Crystal record: Mn2FeZnC (P4/mmm)

The starting structure is that of Mn3ZnC (Pm-3m), with 1/3 of the Mn replaced by Fe in one ordered arrangement.

Method
PBE: plane-wave DFT (VASP), gave the structure
MACE-MPA-0: machine-learned potential, relaxed for itself

Computing times, on virtual CPUs of a shared server
Method | k-points | One run
PBE (VASP) | 10×10×11 | 4.5 min on 1 CPU
MACE-MPA-0 | n/a | under 1 s on 1 CPU
One run is the wall time to compute the 5-atom cell from scratch, at fixed geometry with those k-points, plus any analysis of its bands, orbitals and charges, which differs between methods.

The density of states is a broadened average over interpolated bands, and can be 20% or more from the value at the Fermi level itself. The formation energy's elemental references include diamond-cubic C and antiferromagnetic fcc Mn. Bulk Mn2FeZnC was computed with parallel spins. At its relaxed geometry under PBE, the lower of two antiparallel starts ends about 55 meV per magnetic atom higher, and no other order was tried.

Structure
Tetragonal, P4/mmm (No. 123), with a = 3.880 Å, c = 3.755 Å
C 1d (1/2, 1/2, 1/2)
Mn 2e (0, 1/2, 1/2)
Fe 1c (1/2, 1/2, 0)
Zn 1a (0, 0, 0)

Stability
At 0 K, MACE-MPA-0 finds no imaginary vibration in a supercell of 40 atoms.

Properties
Property | Method and value
Formation energy (eV/atom) | PBE gives −0.056, MACE-MPA-0 gives −0.035
Spin moment per atom (μB) | PBE gives 1.21
Volume per atom (Å³) | PBE gives 11.30, MACE-MPA-0 gives 11.49
Bulk modulus (GPa) | MACE-MPA-0 gives 159
Density of states at E_F (states/eV per atom) | PBE gives 0.72

It has no band gap in PBE, and the states at the Fermi level are mainly Mn d and Fe d.